Relaxed structures: GaFeO3

A uniaxial stress strained GaFeO3 along [1-100]. Positive strain is tensile. The atoms and the rest of the lattice relaxed, so that the only stress is the imposed one.

GaFeO3 (R-3), spin-polarized, relaxed in PBEsol (VASP):
{"group": "R-3", "cell": {"a": 5.03, "c": 13.54}, "sites": [["Fe", "6c", 0, 0, 0.1409], ["Ga", "6c", 0, 0, 0.3532], ["O", "18f", 0.0026, 0.3062, 0.251]]}

GaFeO3 (R-3), -1.5% uniaxial strain along [1-100], spin-polarized, relaxed in PBEsol (VASP):
{"group": "P-1", "cell": {"a": 4.981, "b": 4.982, "c": 5.37, "alpha": 62.49, "beta": 62.52, "gamma": 61.06}, "sites": [["Fe", "2i", 0.1438, 0.1412, 0.576], ["Ga", "2i", 0.3529, 0.3509, 0.9413], ["O", "2i", 0.0545, 0.4458, 0.7531], ["O", "2i", 0.2538, 0.9443, 0.2458], ["O", "2i", 0.4455, 0.7462, 0.7525]]}

GaFeO3 (R-3), -3% uniaxial strain along [1-100], spin-polarized, relaxed in PBEsol (VASP):
{"group": "P-1", "cell": {"a": 4.932, "b": 4.934, "c": 5.372, "alpha": 62.94, "beta": 63.03, "gamma": 62.12}, "sites": [["Fe", "2i", 0.1465, 0.1417, 0.5747], ["Ga", "2i", 0.3525, 0.3486, 0.9423], ["O", "2i", 0.0536, 0.4466, 0.7529], ["O", "2i", 0.2541, 0.9434, 0.2447], ["O", "2i", 0.4452, 0.7461, 0.752]]}

GaFeO3 (R-3), -4.5% uniaxial strain along [1-100], spin-polarized, relaxed in PBEsol (VASP):
{"group": "P-1", "cell": {"a": 4.882, "b": 4.887, "c": 5.376, "alpha": 63.4, "beta": 63.55, "gamma": 63.2}, "sites": [["Fe", "2i", 0.1493, 0.1423, 0.5731], ["Ga", "2i", 0.3519, 0.3462, 0.9433], ["O", "2i", 0.0525, 0.4476, 0.7526], ["O", "2i", 0.2544, 0.9423, 0.2437], ["O", "2i", 0.4446, 0.746, 0.7516]]}

GaFeO3 (R-3), -4.5% uniaxial strain along [1-100], other dimensions held, spin-polarized, relaxed in PBEsol (VASP):
{"group": "P-1", "cell": {"a": 4.861, "b": 4.861, "c": 5.298, "alpha": 63.38, "beta": 63.38, "gamma": 62.31}, "sites": [["Fe", "2i", 0.1478, 0.1414, 0.5719], ["Ga", "2i", 0.3522, 0.3485, 0.9422], ["O", "2i", 0.0523, 0.4484, 0.7521], ["O", "2i", 0.2545, 0.9427, 0.2446], ["O", "2i", 0.4447, 0.7461, 0.7516]]}
